Relaxed structures: NbMo

The outermost plane of Nb on both faces of a (110) film of NbMo was replaced by Ti, Ta or W. The film has 16 atoms in its cell. They relaxed, at the in-plane lattice that an earlier step gave it.

A (110) film of NbMo, about 9 Å thick, relaxed in PBEsol:
16
Lattice="4.5142 0 0 0 6.3841 0 0 0 19.7683" pbc="T T F"
Nb 0 1.618 6.494
Nb 2.257 6.362 6.494
Mo 2.257 3.202 6.636
Mo 0 4.778 6.636
Mo 0 0.008 8.714
Mo 2.257 1.588 8.714
Nb 0 3.188 8.768
Nb 2.257 4.792 8.768
Nb 0 1.6 11
Nb 2.257 6.38 11
Mo 2.257 3.2 11.054
Mo 0 4.78 11.054
Mo 0 0.01 13.132
Mo 2.257 1.586 13.132
Nb 0 3.17 13.274
Nb 2.257 4.81 13.274

A (110) film of NbMo, about 9 Å thick, with Ti for the outermost Nb, relaxed in PBEsol:
16
Lattice="4.5142 0 0 0 6.3841 0 0 0 19.7804" pbc="T T F"
Ti 0 1.648 6.557
Ti 2.257 6.332 6.557
Mo 2.257 3.246 6.684
Mo 0 4.734 6.684
Mo 0 0.004 8.705
Mo 2.257 1.592 8.705
Nb 0 3.196 8.793
Nb 2.257 4.784 8.793
Nb 2.257 0.004 10.987
Nb 0 1.592 10.987
Mo 2.257 3.196 11.075
Mo 0 4.784 11.075
Mo 0 0.054 13.096
Mo 2.257 1.542 13.096
Ti 0 3.14 13.224
Ti 2.257 4.84 13.224

A (110) film of NbMo, about 9 Å thick, with Ta for the outermost Nb, relaxed in PBEsol:
16
Lattice="4.5142 0 0 0 6.3841 0 0 0 19.7804" pbc="T T F"
Ta 0 1.622 6.512
Ta 2.257 6.358 6.512
Mo 2.257 3.198 6.634
Mo 0 4.782 6.634
Mo 0 0.009 8.716
Mo 2.257 1.587 8.716
Nb 0 3.193 8.778
Nb 2.257 4.787 8.778
Nb 2.257 0.001 11.002
Nb 0 1.595 11.002
Mo 2.257 3.201 11.064
Mo 0 4.779 11.064
Mo 0 0.006 13.146
Mo 2.257 1.59 13.146
Ta 0 3.166 13.268
Ta 2.257 4.814 13.268

A (110) film of NbMo, about 9 Å thick, with W for the outermost Nb, relaxed in PBEsol:
16
Lattice="4.5142 0 0 0 6.3841 0 0 0 19.7804" pbc="T T F"
W 2.257 0.024 6.625
W 0 1.572 6.625
Mo 2.257 3.162 6.617
Mo 0 4.818 6.617
Mo 0 0.01 8.737
Mo 2.257 1.586 8.737
Nb 0 3.187 8.762
Nb 2.257 4.793 8.762
Nb 0 1.601 11.018
Mo 2.257 3.202 11.043
Mo 0 4.778 11.043
Nb 2.257 6.379 11.018
Mo 2.257 1.626 13.164
W 0 3.216 13.156
W 2.257 4.764 13.156
Mo 0 6.354 13.164
